AgCoAlO3 (Imm2)

This crystal was built from AgCoGaO3 (Pmn21; itself made from Cu2CoO3 by substitution) by replacing Ga by Al.

We optimised the atoms and lattice with plane-wave PBE, keeping the symmetry. For comparison we relaxed it with the machine-learned potential CHGNet 0.3.0.

Computing times, on virtual CPUs of a shared Intel Xeon (Granite Rapids) server
Method | k-points | One run
PBE | 8×9×3 | 74 s on 6 CPUs
r2SCAN | 8×9×3 | 5 min on 2 CPUs
CHGNet 0.3.0 | n/a | under 1 s on 1 CPU
One run is the wall time to compute the 12-atom cell from scratch, at fixed geometry with those k-points, plus any analysis of its bands, orbitals and charges, which differs between methods.

A machine-learned potential finds that this structure, once disturbed, distorts and gains at least 6 meV per atom. PBE often misses the gap of magnetic compounds like this one. The density of states is a broadened average over interpolated bands, and can be 20% or more from the value at the Fermi level itself. Bulk AgCoAlO3 was computed with parallel spins. At its relaxed geometry under PBE, the lower of two antiparallel starts ends about 65 meV per magnetic atom lower, so the moment, gap and stability given are not the ground state's.

data_AgCoAlO3
_symmetry_space_group_name_H-M 'Imm2'
_symmetry_Int_Tables_number 44
_cell_length_a 3.401
_cell_length_b 3.733
_cell_length_c 10.743
_cell_angle_alpha 90
_cell_angle_beta 90
_cell_angle_gamma 90
loop_
_atom_site_label
_atom_site_fract_x
_atom_site_fract_y
_atom_site_fract_z
O1 0.5 0 0.4328
O2 0 0 0.1331
O3 0 0 0.6701
Co1 0.5 0 0.2558
Al1 0 0.5 0.1017
Ag1 0 0.5 0.4065

Property | PBE | CHGNet 0.3.0
Formation energy (eV/atom) | −1.330 | n/a
Spin moment per atom (μB) | 0.50 | n/a
Volume per atom (Å³) | 11.37 | 11.73
Bulk modulus (GPa) | n/a | 106
Density of states within 0.4 eV of E_F (states/eV per atom) | 0.30 | n/a

It has no band gap in PBE, and the states at the Fermi level are mainly Co d.

At 0 K, CHGNet 0.3.0 finds a vibration that is very soft or unstable.